Relaxed structures: Pb3STe2

In Pb3STe2, every Pb atom was replaced by Zn, Cd or Sn. Each began in the structure of Pb3STe2, and the atoms and the lattice relaxed within its symmetry.

Cd3STe2 (I4/mmm), unstable to distortion according to a learned potential, relaxed in PBEsol (VASP):
{"group": "I4/mmm", "cell": {"a": 4.11, "c": 17.7}, "sites": [["Cd", "2b", 0, 0, 0.5], ["Cd", "4e", 0, 0, 0.1492], ["S", "2a", 0, 0, 0], ["Te", "4e", 0, 0, 0.335]]}

Sn3STe2 (I4/mmm), held on the lattice of Pb3STe2, relaxed in PBEsol (VASP):
{"group": "I4/mmm", "cell": {"a": 4.451, "c": 18.759}, "sites": [["S", "2a", 0, 0, 0], ["Sn", "2b", 0, 0, 0.5], ["Sn", "4e", 0, 0, 0.1537], ["Te", "4e", 0, 0, 0.3316]]}
